Relaxed structures: Ni2Si

In Ni2Si, every Ni atom was replaced by Ru or Pt. Each began in the structure of Ni2Si, and the atoms and the lattice relaxed within its symmetry.

Ni2Si (P63/mmc), unstable to distortion according to a learned potential, relaxed in PBE (GPAW):
{"group": "P6_3/mmc", "cell": {"a": 3.917, "c": 4.987}, "sites": [["Ni", "2a", 0, 0, 0], ["Ni", "2c", "1/3", "2/3", 0.25], ["Si", "2d", "1/3", "2/3", 0.75]]}

Ru2Si (P63/mmc), spin-polarized, unstable to distortion according to a learned potential, relaxed in PBE (GPAW):
{"group": "P6_3/mmc", "cell": {"a": 4.191, "c": 5.306}, "sites": [["Ru", "2a", 0, 0, 0], ["Ru", "2c", "1/3", "2/3", 0.25], ["Si", "2d", "1/3", "2/3", 0.75]]}

Ru2Si (P63/mmc), held on the lattice of Ni2Si, relaxed in PBE (GPAW):
{"group": "P6_3/mmc", "cell": {"a": 3.917, "c": 4.987}, "sites": [["Ru", "2a", 0, 0, 0], ["Ru", "2c", "1/3", "2/3", 0.25], ["Si", "2d", "1/3", "2/3", 0.75]]}
